Relaxed structures: Mo2N

Films of Mo2N with (11-20) faces were cut to different thicknesses. Each has the bulk's composition, and bare surfaces. The in-plane lattice was held at the bulk's, and all atoms relaxed.

Mo2N (R-3m), relaxed in PBE (VASP):
{"group": "R-3m", "cell": {"a": 2.901, "c": 14.938}, "sites": [["Mo", "6c", 0, 0, 0.2431], ["N", "3a", 0, 0, 0]]}

The (11-20) surface of Mo2N (R-3m), 4.4 Å film, relaxed in PBE (VASP):
9
Lattice="5.2535 -0.0013 0 -1.6013 4.7636 0 0 0 15.9006" pbc="T T F"
N -0.801 2.382 6.272
Mo 0.902 1.492 6.626
Mo 2.75 3.27 6.626
N 0 0 7.95
Mo 3.534 1.14 7.95
Mo 0.118 3.622 7.95
Mo 0.902 1.492 9.275
Mo 2.75 3.27 9.275
N -0.801 2.382 9.629

The (11-20) surface of Mo2N (R-3m), 5.8 Å film, relaxed in PBE (VASP):
12
Lattice="5.2535 -0.0013 0 -1.6013 4.7636 0 0 0 17.3509" pbc="T T F"
N -0.801 2.382 6.422
Mo 0.865 1.4 6.672
Mo 2.787 3.362 6.672
N 0 0 7.913
Mo 3.463 1.063 7.899
Mo 0.19 3.7 7.899
N -0.801 2.382 9.437
Mo 0.99 1.318 9.452
Mo 2.662 3.444 9.452
Mo 3.588 0.98 10.679
Mo 0.064 3.782 10.679
N 0 0 10.929

The (11-20) surface of Mo2N (R-3m), 7.3 Å film, relaxed in PBE (VASP):
15
Lattice="5.2535 -0.0013 0 -1.6013 4.7636 0 0 0 18.8013" pbc="T T F"
N -0.801 2.382 6.299
Mo 0.818 1.345 6.624
Mo 2.834 3.418 6.624
Mo 3.465 1.163 7.91
Mo 0.187 3.599 7.91
N 0 0 7.952
Mo 1.031 1.256 9.401
N -0.801 2.382 9.401
Mo 2.621 3.506 9.401
N 0 0 10.849
Mo 3.465 1.163 10.892
Mo 0.187 3.599 10.892
Mo 0.818 1.345 12.178
Mo 2.834 3.418 12.178
N -0.801 2.382 12.502
